Tetragonal IrPtAg3Al5 from first principles

IrPtAg3Al5 was derived from IrPtNi3Al5 (P4mm; itself made from NiAl by substitution) by replacing Ni by Ag.

Structure relaxed by r2SCAN in the program VASP. Relaxed separately: the machine-learned potential MACE-MPA-0 and BEEF-vdW (VASP).

Computing times, on virtual CPUs of a shared Intel Xeon server
Method | k-points | One run
r2SCAN (VASP) | 11×11×2 | not given
r2SCAN (GPAW) | 11×11×2 | 2.8 min on 8 CPUs
BEEF-vdW (VASP) | 11×11×2 | not given
r2SCAN+rVV10 (VASP) | 11×11×2 | not given
HSE06 (VASP) | 10×10×2 | not given
HSEsol (VASP) | 10×10×2 | not given
MACE-MPA-0 | n/a | under 1 s on 1 CPU
One run is the wall time to compute the 10-atom cell from scratch, at fixed geometry with those k-points, plus any analysis of its bands, orbitals and charges, which differs between methods. HSE06 (VASP) takes its exact exchange from every second k-point along each axis. HSEsol (VASP) takes its exact exchange from every second k-point along each axis.

The cell's proportions changed by 25% as it relaxed. BEEF-vdW is a GGA with nonlocal correlation for dispersion forces, fitted with surface chemistry in mind. The density of states is a broadened average over interpolated bands, and can be 20% or more from the value at the Fermi level itself.

Property | Method and value
Formation energy (eV/atom) | r2SCAN gives −0.395, MACE-MPA-0 gives −0.389, BEEF-vdW gives −0.341
Volume per atom (Å³) | r2SCAN gives 15.45, MACE-MPA-0 gives 15.62, BEEF-vdW gives 16.13
Bulk modulus (GPa) | MACE-MPA-0 gives 103
Density of states at E_F (states/eV per atom) | r2SCAN gives 0.27, BEEF-vdW gives 0.30

It has no band gap in r2SCAN. It has none in HSE06 or HSEsol either.

At 0 K, MACE-MPA-0 finds a vibration that is very soft or unstable.

The crystal is tetragonal (P4mm). Its primitive cell in fractional coordinates:
a, b, c = 2.885, 2.885, 18.561 Å; α, β, γ = 90°, 90°, 90°
Al 0.5 0.5 0.1047
Al 0.5 0.5 0.2768
Al 0.5 0.5 0.4922
Al 0.5 0.5 0.707
Al 0.5 0.5 0.919
Ag 0 0 0.3853
Ag 0 0 0.5994
Ag 0 0 0.8137
Ir 0 0 0.191
Pt 0 0 0.011